Relaxed structures: VPt2

Biaxial strain was applied to VPt2 in the (001) plane. Positive strain is tensile. The atoms and the rest of the lattice relaxed, so that the only stress is the imposed one.

VPt2 (Immm), relaxed in mBEEF (VASP):
{"group": "Immm", "cell": {"a": 2.686, "b": 3.779, "c": 8.25}, "sites": [["Pt", "4i", 0, 0, 0.3385], ["V", "2a", 0, 0, 0]]}

VPt2 (Immm), relaxed in WC (SIESTA):
{"group": "Immm", "cell": {"a": 2.722, "b": 3.782, "c": 8.329}, "sites": [["Pt", "4i", 0, 0, 0.3393], ["V", "2a", 0, 0, 0]]}

VPt2 (Immm), -1% biaxial strain in the (001) plane, relaxed in r2SCAN (our DFT code):
{"group": "Immm", "cell": {"a": 2.693, "b": 3.757, "c": 8.45}, "sites": [["Pt", "4i", 0, 0, 0.3407], ["V", "2a", 0, 0, 0]]}

VPt2 (Immm), -1% biaxial strain in the (001) plane, relaxed in PBEsol (our DFT code):
{"group": "Immm", "cell": {"a": 2.68, "b": 3.746, "c": 8.377}, "sites": [["Pt", "4i", 0, 0, 0.3403], ["V", "2a", 0, 0, 0]]}

VPt2 (Immm), -1% biaxial strain in the (001) plane, relaxed in mBEEF (VASP):
{"group": "Immm", "cell": {"a": 2.659, "b": 3.741, "c": 8.316}, "sites": [["Pt", "4i", 0, 0, 0.3394], ["V", "2a", 0, 0, 0]]}

VPt2 (Immm), -1% biaxial strain in the (001) plane, relaxed in HSE06 (our DFT code):
{"group": "Immm", "cell": {"a": 2.667, "b": 3.756, "c": 8.44}, "sites": [["Pt", "4i", 0, 0, 0.3409], ["V", "2a", 0, 0, 0]]}

VPt2 (Immm), +1% biaxial strain in the (001) plane, relaxed in r2SCAN (our DFT code):
{"group": "Immm", "cell": {"a": 2.747, "b": 3.833, "c": 8.299}, "sites": [["Pt", "4i", 0, 0, 0.3385], ["V", "2a", 0, 0, 0]]}

VPt2 (Immm), +1% biaxial strain in the (001) plane, relaxed in PBEsol (our DFT code):
{"group": "Immm", "cell": {"a": 2.734, "b": 3.821, "c": 8.238}, "sites": [["Pt", "4i", 0, 0, 0.3382], ["V", "2a", 0, 0, 0]]}

VPt2 (Immm), +1% biaxial strain in the (001) plane, relaxed in mBEEF (VASP):
{"group": "Immm", "cell": {"a": 2.712, "b": 3.817, "c": 8.187}, "sites": [["Pt", "4i", 0, 0, 0.3375], ["V", "2a", 0, 0, 0]]}

VPt2 (Immm), +1% biaxial strain in the (001) plane, relaxed in HSE06 (our DFT code):
{"group": "Immm", "cell": {"a": 2.72, "b": 3.832, "c": 8.278}, "sites": [["Pt", "4i", 0, 0, 0.3384], ["V", "2a", 0, 0, 0]]}

VPt2 (Immm), +2% biaxial strain in the (001) plane, relaxed in r2SCAN (our DFT code):
{"group": "Immm", "cell": {"a": 2.774, "b": 3.871, "c": 8.233}, "sites": [["Pt", "4i", 0, 0, 0.3374], ["V", "2a", 0, 0, 0]]}

VPt2 (Immm), +2% biaxial strain in the (001) plane, relaxed in PBEsol (our DFT code):
{"group": "Immm", "cell": {"a": 2.761, "b": 3.859, "c": 8.177}, "sites": [["Pt", "4i", 0, 0, 0.3372], ["V", "2a", 0, 0, 0]]}

VPt2 (Immm), +2% biaxial strain in the (001) plane, relaxed in mBEEF (VASP):
{"group": "Immm", "cell": {"a": 2.739, "b": 3.855, "c": 8.125}, "sites": [["Pt", "4i", 0, 0, 0.3365], ["V", "2a", 0, 0, 0]]}

VPt2 (Immm), +2% biaxial strain in the (001) plane, relaxed in HSE06 (our DFT code):
{"group": "Immm", "cell": {"a": 2.747, "b": 3.87, "c": 8.209}, "sites": [["Pt", "4i", 0, 0, 0.3371], ["V", "2a", 0, 0, 0]]}

VPt2 (Immm), +2% biaxial strain in the (001) plane, relaxed in WC (SIESTA):
{"group": "Immm", "cell": {"a": 2.776, "b": 3.858, "c": 8.201}, "sites": [["Pt", "4i", 0, 0, 0.3373], ["V", "2a", 0, 0, 0]]}

VPt2 (Immm), +2% biaxial strain in the (001) plane, other dimensions held, relaxed in r2SCAN (our DFT code):
{"group": "Immm", "cell": {"a": 2.774, "b": 3.871, "c": 8.371}, "sites": [["Pt", "4i", 0, 0, 0.3386], ["V", "2a", 0, 0, 0]]}

VPt2 (Immm), +2% biaxial strain in the (001) plane, other dimensions held, relaxed in PBEsol (our DFT code):
{"group": "Immm", "cell": {"a": 2.761, "b": 3.859, "c": 8.304}, "sites": [["Pt", "4i", 0, 0, 0.3383], ["V", "2a", 0, 0, 0]]}

VPt2 (Immm), +2% biaxial strain in the (001) plane, other dimensions held, relaxed in mBEEF (VASP):
{"group": "Immm", "cell": {"a": 2.739, "b": 3.855, "c": 8.25}, "sites": [["Pt", "4i", 0, 0, 0.3375], ["V", "2a", 0, 0, 0]]}

VPt2 (Immm), +2% biaxial strain in the (001) plane, other dimensions held, relaxed in HSE06 (our DFT code):
{"group": "Immm", "cell": {"a": 2.747, "b": 3.87, "c": 8.354}, "sites": [["Pt", "4i", 0, 0, 0.3385], ["V", "2a", 0, 0, 0]]}
